Tetragonal In4GeSb2S from first principles

In4GeSb2S was derived from In4GeSb2Te (I-42m) by replacing Te by S.

Method
The geometry is from r2SCAN (our DFT code, 500 eV cutoff) under symmetry constraints. Values from the hybrid HSE06 (our DFT code), PBEsol (our DFT code) and the machine-learned potential PET-MAD-S 1.6+D3(BJ) follow a separate relaxation.

Computing times, on virtual CPUs of a shared AMD EPYC server
Method | k-points | One run
r2SCAN (our DFT code) | 6×6×6 | 1.7 min on 1 CPU
PBEsol (our DFT code) | 6×6×6 | 92 s on 1 CPU
MS1 (VASP) | 6×6×6 | not given
r2SCAN+rVV10+SOC (our DFT code) | 6×6×6 | 84 s on 2 CPUs
CAM-B3LYP (our DFT code) | 3×3×3 | 93 s on 1 CPU
HSE06 (our DFT code) | 3×3×3 | 74 s on 1 CPU
PET-MAD-S 1.6+D3(BJ) | n/a | under 1 s on 1 CPU
One run is the wall time to compute the 8-atom cell from scratch, at fixed geometry with those k-points, plus any analysis of its bands, orbitals and charges, which differs between methods. Semilocal runs correct the energies, forces and stresses of CAM-B3LYP (our DFT code) and HSE06 (our DFT code) for a coarse k-mesh, and a single run's time leaves them out.

Spin-orbit coupling is left out of the properties listed below, though the crystal holds Sb. The formation energy's elemental references include the S8 molecule. The HSE06 k-mesh is coarse, which can put its gap about 0.1 eV off.

Structure
Tetragonal, I-42m (No. 121), with a = 6.308 Å, c = 12.666 Å
Ge 2a (0, 0, 0)
In 8i (0.254, 0.254, 0.3843)
Sb 4d (0, 1/2, 1/4)
S 2b (0, 0, 1/2)

In has 1 Ge at 2.64, 1 S at 2.70 and 2 Sb at 2.80 Å.

Properties
Band gap (eV): r2SCAN gives 0.00, HSE06 gives 0.25, PBEsol gives 0.00
Formation energy (eV/atom): r2SCAN gives −0.266, HSE06 gives −0.225, PBEsol gives −0.114, PET-MAD-S 1.6+D3(BJ) gives −0.234
Volume per atom (Å³): r2SCAN gives 31.50, HSE06 gives 31.41, PBEsol gives 31.01, PET-MAD-S 1.6+D3(BJ) gives 30.73
Bulk modulus (GPa): PBEsol gives 45, PET-MAD-S 1.6+D3(BJ) gives 49
Shear modulus (GPa): PBEsol gives 20, PET-MAD-S 1.6+D3(BJ) gives 19
Debye temperature from elasticity (K): PBEsol gives 205, PET-MAD-S 1.6+D3(BJ) gives 198

It has no band gap in r2SCAN.

Stability
At 0 K, r2SCAN finds no imaginary vibration at the zone centre.